Relaxed structures: CO2

Hydrostatic pressure was applied to CO2. The atoms and the lattice relaxed at each pressure.

CO2 (Pnma), relaxed in LDA (VASP):
{"group": "Pnma", "cell": {"a": 8.564, "b": 4.742, "c": 3.587}, "sites": [["C", "4c", 0.1315, 0.25, 0.5276], ["O", "4c", 0.0216, 0.25, 0.7205], ["O", "4c", 0.2413, 0.25, 0.3343]]}

CO2 (Pnma), relaxed in rev-vdW-DF2 (CP2K):
{"group": "Pnma", "cell": {"a": 9.05, "b": 5.232, "c": 3.717}, "sites": [["C", "4c", 0.1345, 0.25, 0.5272], ["O", "4c", 0.0269, 0.25, 0.7077], ["O", "4c", 0.2423, 0.25, 0.3474]]}

CO2 (Pnma), at 1 GPa, relaxed in rVV10 (our DFT code):
{"group": "Pnma", "cell": {"a": 8.816, "b": 4.969, "c": 3.555}, "sites": [["C", "4c", 0.1316, 0.25, 0.5338], ["O", "4c", 0.0216, 0.25, 0.7188], ["O", "4c", 0.2416, 0.25, 0.3489]]}

CO2 (Pnma), at 1 GPa, relaxed in rev-vdW-DF2 (CP2K):
{"group": "Pnma", "cell": {"a": 8.809, "b": 5.062, "c": 3.621}, "sites": [["C", "4c", 0.1349, 0.25, 0.5238], ["O", "4c", 0.0252, 0.25, 0.7114], ["O", "4c", 0.2449, 0.25, 0.3368]]}

CO2 (Pnma), at 2 GPa, relaxed in HSE06+D3 (VASP):
{"group": "Pnma", "cell": {"a": 8.728, "b": 4.988, "c": 3.568}, "sites": [["C", "4c", 0.1315, 0.25, 0.5329], ["O", "4c", 0.0216, 0.25, 0.7166], ["O", "4c", 0.2413, 0.25, 0.3495]]}

CO2 (Pnma), at 2 GPa, relaxed in rVV10 (our DFT code):
{"group": "Pnma", "cell": {"a": 8.683, "b": 4.881, "c": 3.49}, "sites": [["C", "4c", 0.1313, 0.25, 0.5339], ["O", "4c", 0.0197, 0.25, 0.7223], ["O", "4c", 0.243, 0.25, 0.3457]]}

CO2 (Pnma), at 2 GPa, relaxed in rev-vdW-DF2 (CP2K):
{"group": "Pnma", "cell": {"a": 8.6, "b": 4.975, "c": 3.531}, "sites": [["C", "4c", 0.1303, 0.25, 0.5236], ["O", "4c", 0.0176, 0.25, 0.7147], ["O", "4c", 0.243, 0.25, 0.3326]]}

CO2 (Pnma), at 3 GPa, relaxed in HSE06+D3 (VASP):
{"group": "Pnma", "cell": {"a": 8.619, "b": 4.897, "c": 3.508}, "sites": [["C", "4c", 0.1314, 0.25, 0.5338], ["O", "4c", 0.0203, 0.25, 0.7207], ["O", "4c", 0.2426, 0.25, 0.3473]]}

CO2 (Pnma), at 3 GPa, relaxed in rVV10 (our DFT code):
{"group": "Pnma", "cell": {"a": 8.583, "b": 4.815, "c": 3.442}, "sites": [["C", "4c", 0.131, 0.25, 0.5337], ["O", "4c", 0.0182, 0.25, 0.725], ["O", "4c", 0.2439, 0.25, 0.3426]]}

CO2 (Pnma), at 3 GPa, relaxed in r2SCAN+D3(BJ) (our DFT code):
{"group": "Pnma", "cell": {"a": 8.562, "b": 4.801, "c": 3.425}, "sites": [["C", "4c", 0.1308, 0.25, 0.5323], ["O", "4c", 0.0187, 0.25, 0.7223], ["O", "4c", 0.2428, 0.25, 0.3426]]}

CO2 (Pnma), at 3 GPa, relaxed in rev-vdW-DF2 (CP2K):
{"group": "Pnma", "cell": {"a": 8.602, "b": 4.858, "c": 3.455}, "sites": [["C", "4c", 0.1312, 0.25, 0.5366], ["O", "4c", 0.018, 0.25, 0.7298], ["O", "4c", 0.2446, 0.25, 0.3441]]}

CO2 (Pnma), at 4 GPa, relaxed in HSE06+D3 (VASP) (doubtful: two programs disagree under rVV10):
{"group": "Pnma", "cell": {"a": 8.537, "b": 4.828, "c": 3.455}, "sites": [["C", "4c", 0.131, 0.25, 0.5338], ["O", "4c", 0.0187, 0.25, 0.7231], ["O", "4c", 0.2433, 0.25, 0.3448]]}

CO2 (Pnma), at 4 GPa, relaxed in rVV10 (our DFT code) (doubtful: two programs disagree under rVV10):
{"group": "Pnma", "cell": {"a": 8.503, "b": 4.761, "c": 3.403}, "sites": [["C", "4c", 0.1308, 0.25, 0.5334], ["O", "4c", 0.017, 0.25, 0.7269], ["O", "4c", 0.2446, 0.25, 0.3401]]}

CO2 (Pnma), at 4 GPa, relaxed in r2SCAN+D3(BJ) (our DFT code) (doubtful: two programs disagree under rVV10):
{"group": "Pnma", "cell": {"a": 8.478, "b": 4.745, "c": 3.384}, "sites": [["C", "4c", 0.1305, 0.25, 0.532], ["O", "4c", 0.0175, 0.25, 0.7243], ["O", "4c", 0.2436, 0.25, 0.34]]}

CO2 (Pnma), at 4 GPa, relaxed in LDA (VASP):
{"group": "Pnma", "cell": {"a": 8.211, "b": 4.531, "c": 3.364}, "sites": [["C", "4c", 0.1303, 0.25, 0.5287], ["O", "4c", 0.0151, 0.25, 0.7316], ["O", "4c", 0.2454, 0.25, 0.3253]]}

CO2 (Pnma), at 4 GPa, relaxed in rev-vdW-DF2 (CP2K):
{"group": "Pnma", "cell": {"a": 8.562, "b": 4.812, "c": 3.384}, "sites": [["C", "4c", 0.1331, 0.25, 0.5373], ["O", "4c", 0.0183, 0.25, 0.73], ["O", "4c", 0.2483, 0.25, 0.3458]]}
